Relaxed structures: CrZrO3

The amount of N in CrZrO3 was varied, by putting it in place of one O atom (2-fold site) in cells of 40 and 20 atoms. In each cell the atoms and the lattice relaxed.

CrZrO3 (Pnma), spin-polarized, not the ground state, relaxed in r2SCAN (VASP):
{"group": "Pnma", "cell": {"a": 5.331, "b": 9.178, "c": 4.879}, "sites": [["Cr", "4b", 0, 0, 0.5], ["O", "4c", 0.1288, 0.25, 0.684], ["O", "8d", 0.2214, 0.0994, 0.2123], ["Zr", "4c", 0.0441, 0.75, 0.9548]]}

CrZrO3 (Pnma), spin-polarized, not the ground state, relaxed in PBEsol (Quantum ESPRESSO):
{"group": "Pnma", "cell": {"a": 5.293, "b": 9.079, "c": 4.817}, "sites": [["Cr", "4b", 0, 0, 0.5], ["O", "4c", 0.1144, 0.25, 0.6755], ["O", "8d", 0.2176, 0.0973, 0.2076], ["Zr", "4c", 0.0509, 0.75, 0.9544]]}

N substituting for O (2-fold site) in CrZrO3 (Pnma), 4.17% N, spin-polarized, not the ground state, relaxed in r2SCAN (VASP):
40
Lattice="-5.3394 0 -4.8831 5.3298 0 -4.8726 0 -8.9742 0" pbc="T T T"
O -1.528 -8.148 -8.297
O -1.528 -5.313 -8.297
O -0.601 -2.244 -8.176
Zr 2.389 -6.731 -7.489
Cr 0.003 -4.483 -7.308
Cr 0.003 -0.004 -7.308
Zr -2.385 -2.244 -7.105
O 0.504 -6.731 -6.519
O 1.535 -3.634 -6.292
O 1.535 -0.853 -6.292
O -1.141 -3.604 -5.877
O 4.18 -3.625 -5.876
O -1.141 -0.883 -5.877
O 4.18 -0.862 -5.876
O -2.082 -6.731 -5.771
N 3.142 -6.731 -5.598
Zr -5.052 -2.244 -5.094
Zr 0.288 -2.244 -5.074
Cr -2.669 -8.964 -4.881
Cr 2.694 -8.845 -4.949
Cr 2.694 -4.616 -4.949
Cr -2.669 -4.498 -4.881
Zr -0.304 -6.731 -4.694
Zr 5.047 -6.731 -4.651
O -3.292 -2.244 -3.992
O 2.092 -2.244 -4.028
O -4.193 -8.124 -3.87
O 1.136 -8.108 -3.898
O 1.136 -5.353 -3.898
O -4.193 -5.337 -3.87
O -1.516 -8.095 -3.453
O -1.516 -5.366 -3.453
O -0.609 -2.244 -3.3
Zr 2.387 -6.731 -2.696
Cr 0.005 -8.953 -2.434
Cr 0.005 -4.509 -2.434
Zr -2.387 -2.244 -2.218
O 0.62 -6.731 -1.579
O 1.522 -3.607 -1.431
O 1.522 -0.88 -1.431

N substituting for O (2-fold site) in CrZrO3 (Pnma), 4.17% N, spin-polarized, not the ground state, relaxed in PBEsol (Quantum ESPRESSO):
40
Lattice="-5.3027 0 -4.8169 5.3012 0 -4.8153 0 -8.8493 0" pbc="T T T"
O -1.525 -8.056 -8.166
O -1.525 -5.218 -8.166
O -0.503 -2.212 -8.018
Zr 2.349 -6.637 -7.386
Cr 0.009 -4.414 -7.217
Cr 0.009 -0.011 -7.217
Zr -2.331 -2.212 -7.011
O 0.432 -6.637 -6.487
O 1.544 -3.597 -6.237
O 1.544 -0.827 -6.237
O -1.113 -3.578 -5.78
O 4.18 -3.594 -5.785
O -1.113 -0.846 -5.78
O 4.18 -0.831 -5.785
O -2.142 -6.637 -5.661
N 3.071 -6.637 -5.491
Zr -4.98 -2.212 -5.028
Zr 0.332 -2.212 -5.011
Cr 2.677 -8.718 -4.892
Cr 2.677 -4.556 -4.892
Cr -2.65 -8.839 -4.817
Cr -2.65 -4.435 -4.817
Zr -0.34 -6.637 -4.639
Zr 4.98 -6.637 -4.589
O -3.182 -2.212 -3.989
O 2.152 -2.212 -4.009
O 1.101 -8.017 -3.87
O 1.101 -5.257 -3.87
O -4.179 -8.036 -3.835
O -4.179 -5.238 -3.835
O -1.525 -8.002 -3.388
O -1.525 -5.272 -3.388
O -0.524 -2.212 -3.215
Zr 2.337 -6.637 -2.684
Cr 0.003 -8.825 -2.399
Cr 0.003 -4.449 -2.399
Zr -2.331 -2.212 -2.182
O 0.547 -6.637 -1.601
O 1.53 -3.58 -1.433
O 1.53 -0.845 -1.433

N substituting for O (2-fold site) in CrZrO3 (Pnma), 8.33% N, spin-polarized, not the ground state, relaxed in r2SCAN (VASP):
20
Lattice="0.0144 0.0694 4.9741 5.3396 0.0079 0.0157 0.0129 8.6765 0.1225" pbc="T T T"
Cr 2.657 0.069 0.031
Zr 4.964 2.203 0.249
O 1.057 3.661 1.017
O 2.113 6.888 1.026
O 1.07 0.887 1.071
O 3.748 3.485 1.538
O 3.752 0.719 1.558
O 4.792 6.275 1.724
Zr 2.353 2.172 2.363
Cr 5.335 0.059 2.554
Cr 5.345 4.385 2.56
Zr 3.029 6.612 2.816
O 0.528 2.534 3.383
O 1.612 5.312 3.597
O 1.579 7.997 3.659
O 4.262 5.154 4.061
O 4.255 7.834 4.123
N 3.179 1.958 4.2
Zr 0.377 6.529 4.889
Cr 2.685 4.273 4.959

N substituting for O (2-fold site) in CrZrO3 (Pnma), 8.33% N, spin-polarized, not the ground state, relaxed in PBEsol (Quantum ESPRESSO):
20
Lattice="-0.0083 0.0442 4.8761 5.3138 0.002 -0.0088 0.0032 8.419 0.0796" pbc="T T T"
Cr 2.643 0.069 0.021
Zr 4.902 2.118 0.219
O 1.044 3.576 0.941
O 2.199 6.62 0.91
O 1.069 0.793 1.019
O 3.731 0.711 1.547
O 3.753 3.464 1.499
O 4.848 6.07 1.717
Zr 2.292 2.143 2.27
Cr 5.305 0.041 2.493
Cr 5.299 4.247 2.462
Zr 3.025 6.368 2.744
O 0.399 2.441 3.223
O 1.548 5.044 3.447
O 1.557 7.73 3.513
O 4.21 4.955 3.966
O 4.21 7.664 4.041
N 3.026 1.964 4.169
Cr 2.65 4.033 4.763
Zr 0.385 6.314 4.771
